Crystal record: BaSrCa2Zn4Ge4 (C2/m)

This crystal was derived from BaCaZn2Sn2 (P-3m1) by replacing 50% of the Ba by Sr in an ordered pattern, then replacing Sn by Ge.

r2SCAN: meta-GGA DFT (VASP), gave the structure
HSE06: hybrid DFT (VASP), at the r2SCAN geometry
PBEsol: plane-wave DFT (VASP), relaxed for itself
PET-MAD-S 1.6: machine-learned potential, relaxed for itself

Computing times, on virtual CPUs of a shared Intel Xeon server
Method | k-points | One run
r2SCAN (VASP) | 6×4×6 | 9 min on 16 CPUs
PBEsol (VASP) | 6×4×6 | 3.4 min on 12 CPUs
SCAN (VASP) | 6×4×6 | 14 min on 8 CPUs
HSE06 (VASP) | 8×4×8 | 5.2 h on 16 CPUs
PET-MAD-S 1.6 | n/a | under 1 s on 1 CPU
One run is the wall time to compute the 12-atom cell from scratch, at fixed geometry with those k-points, plus any analysis of its bands, orbitals and charges, which differs between methods. HSE06 (VASP) takes its exact exchange from every second k-point along each axis.

HSE06 tends to make a metal's bands too wide and its moments too large, so a GGA is often nearer to measurement. The density of states is a broadened average over interpolated bands, and can be 20% or more from the value at the Fermi level itself.

Monoclinic, C2/m (No. 12), with a = 19.166 Å, b = 4.324 Å, c = 7.480 Å, β = 112.9°
Ca 4i (0.2505, 0, 0.249)
Zn 4i (0.1365, 0, 0.469), 4i (0.3624, 0, 0.028)
Ge 4i (0.6332, 0, 0.298), 4i (0.1336, 0, 0.803)
Sr 2a (0, 0, 0)
Ba 2d (0, 1/2, 1/2)

Method | Formation energy (eV/atom) | Volume per atom (Å³) | Bulk modulus (GPa) | Density of states within 0.4 eV of E_F (states/eV per atom)
r2SCAN | −0.611 | 23.78 | n/a | 0.19
HSE06 | n/a | n/a | n/a | 0.13
PBEsol | −0.539 | 22.99 | n/a | 0.25
PET-MAD-S 1.6 | −0.631 | 23.74 | 52 | n/a

It has no band gap in r2SCAN. It has none in HSE06 either.

At 0 K, PET-MAD-S 1.6 finds no imaginary vibration in a supercell of 24 atoms.